Computed properties of NaCa2InBr6 (R3)

The starting structure is a calculated one from the Alexandria database (agm004955903).

Method
We optimised the atoms and lattice with plane-wave r2SCAN, keeping the symmetry. For comparison we relaxed it with the hybrid HSE06 and PBEsol.

Computing times, on virtual CPUs of a shared Intel Xeon server
Method | k-points | One run
r2SCAN | 5×5×5 | 5.5 min on 1 CPU
PBEsol | 5×5×5 | 2.8 min on 1 CPU
r2SCAN+rVV10 | 5×5×5 | 2.1 min on 1 CPU
r2SCANh | 2×2×2 | 2.1 min on 1 CPU
HSE06 | 2×2×2 | 91 s on 1 CPU
One run is the wall time to compute the 10-atom cell from scratch, at fixed geometry with those k-points, plus any analysis of its bands, orbitals and charges, which differs between methods. Semilocal runs correct the energies, forces and stresses of r2SCANh and HSE06 for a coarse k-mesh, and a single run's time leaves them out.

The formation energy's elemental references include the Br2 molecule. The HSE06 k-mesh is coarse, which can put its gap about 0.05 eV off.

Structure
data_NaCa2InBr6
_symmetry_space_group_name_H-M 'R3'
_symmetry_Int_Tables_number 146
_cell_length_a 7.639
_cell_length_b 7.639
_cell_length_c 19.798
_cell_angle_alpha 90
_cell_angle_beta 90
_cell_angle_gamma 120
loop_
_atom_site_label
_atom_site_fract_x
_atom_site_fract_y
_atom_site_fract_z
Na1 0 0 0.0004
Ca1 0 0 0.2015
Ca2 0 0 0.6946
Br1 0.0376 0.3448 0.2745
Br2 0.3189 0.2528 0.1066
In1 0 0 0.4836

Na has 6 Br at 3.03 to 3.06 Å; Ca has 6 Br at 2.87 to 2.92 Å; In has 6 Br at 3.23 to 3.41 Å.

Properties
Band gap (eV): r2SCAN gives 3.66, HSE06 gives 4.20, PBEsol gives 3.19
Formation energy (eV/atom): r2SCAN gives −1.985, HSE06 gives −1.851, PBEsol gives −1.772
Volume per atom (Å³): r2SCAN gives 33.35, HSE06 gives 33.99, PBEsol gives 32.32
Mean static permittivity: r2SCAN gives 9.3, PBEsol gives 9.0
Bulk modulus (GPa): HSE06 gives 21, PBEsol gives 22
Harmonic-mean electron mass (m_e): r2SCAN gives 0.831, PBEsol gives 0.776

In r2SCAN the valence edge is mainly Br p and In s.

Stability
At 0 K, r2SCAN finds no imaginary vibration at the zone centre.